Relaxed structures: TaV2Co5

Films of TaV2Co5 with (100) faces were cut to different thicknesses. Each has the bulk's composition, and bare surfaces. Indices refer to the conventional cell of the ordered crystal (I4/mmm). On the tetragonal axes of the simpler crystal in which Co and Ta aren't told apart, (100) is of the type {110}. The in-plane lattice was held at the bulk's, and all atoms relaxed.

The (100) surface of TaV2Co5 (I4/mmm), 3.6 Å film, relaxed in PBEsol:
16
Lattice="14.1088 0 0 0 3.6001 0 0 0 14.7997" pbc="T T F"
V 3.79 1.8 6.354
V 10.319 1.8 6.354
Co 2.067 0 6.556
Co 12.041 0 6.556
Ta 7.054 1.8 6.629
Co 5.065 0 6.745
Co 9.044 0 6.745
Co 0 1.8 6.671
Co 7.054 0 8.129
Co 1.989 1.8 8.055
Co 12.12 1.8 8.055
Ta 0 0 8.17
Co 4.987 1.8 8.244
Co 9.122 1.8 8.244
V 3.264 0 8.446
V 10.845 0 8.446

The (100) surface of TaV2Co5 (I4/mmm), 5.4 Å film, spin-polarized, relaxed in PBEsol:
24
Lattice="14.1088 0 0 0 3.6001 0 0 0 16.5994" pbc="T T F"
V 3.794 1.8 6.409
V 10.315 1.8 6.409
Ta 7.054 1.8 6.497
Co 1.838 0 6.574
Co 12.271 0 6.574
Co 0 1.8 6.566
Co 5.218 0 6.655
Co 8.891 0 6.655
Ta 0 0 8.3
V 3.378 0 8.3
Co 7.054 0 8.3
V 10.731 0 8.3
Co 1.892 1.8 8.3
Co 5.238 1.8 8.3
Co 8.871 1.8 8.3
Co 12.217 1.8 8.3
Co 5.218 0 9.944
Co 8.891 0 9.944
Co 1.838 0 10.025
Co 12.271 0 10.025
Co 0 1.8 10.033
Ta 7.054 1.8 10.102
V 3.794 1.8 10.19
V 10.315 1.8 10.19

The (100) surface of TaV2Co5 (I4/mmm), 7.2 Å film, relaxed in PBEsol:
32
Lattice="14.1088 0 0 0 3.6001 0 0 0 18.3991" pbc="T T F"
V 3.716 1.8 6.404
V 10.393 1.8 6.404
Ta 7.054 1.8 6.521
Co 1.871 0 6.625
Co 5.196 0 6.62
Co 8.913 0 6.62
Co 12.237 0 6.625
Co 0 1.8 6.6
Co 7.054 0 8.212
Ta 0 0 8.267
V 3.443 0 8.282
V 10.666 0 8.282
Co 1.86 1.8 8.302
Co 5.226 1.8 8.29
Co 8.883 1.8 8.29
Co 12.249 1.8 8.302
Co 1.828 0 10.109
Co 5.194 0 10.097
Co 8.915 0 10.097
Co 12.281 0 10.109
V 3.611 1.8 10.117
Ta 7.054 1.8 10.132
V 10.497 1.8 10.117
Co 0 1.8 10.187
Co 7.054 0 11.799
Co 1.859 1.8 11.779
Co 5.183 1.8 11.774
Co 8.926 1.8 11.774
Co 12.25 1.8 11.779
Ta 0 0 11.878
V 3.338 0 11.996
V 10.771 0 11.996

The (100) surface of TaV2Co5 (I4/mmm), 9.0 Å film, relaxed in PBEsol:
40
Lattice="14.1088 0 0 0 3.6001 0 0 0 20.1988" pbc="T T F"
V 3.731 1.8 6.471
Ta 7.054 1.8 6.51
V 10.377 1.8 6.471
Co 1.95 0 6.611
Co 5.187 0 6.628
Co 8.922 0 6.628
Co 12.158 0 6.611
Co 0 1.8 6.574
Ta 0 0 8.222
Co 7.054 0 8.209
Co 1.834 1.8 8.287
Co 5.249 1.8 8.297
Co 8.86 1.8 8.297
Co 12.275 1.8 8.287
V 3.442 0 8.363
V 10.666 0 8.363
Co 1.771 0 10.099
Co 5.283 0 10.099
Co 8.826 0 10.099
Co 12.338 0 10.099
Co 0 1.8 10.099
V 3.567 1.8 10.099
Ta 7.054 1.8 10.099
V 10.542 1.8 10.099
V 3.442 0 11.835
V 10.666 0 11.835
Co 1.834 1.8 11.912
Co 5.249 1.8 11.902
Co 8.86 1.8 11.902
Co 12.275 1.8 11.912
Ta 0 0 11.977
Co 7.054 0 11.989
Co 1.95 0 13.587
Co 5.187 0 13.57
Co 8.922 0 13.57
Co 12.158 0 13.587
Co 0 1.8 13.624
V 3.731 1.8 13.728
Ta 7.054 1.8 13.689
V 10.377 1.8 13.728
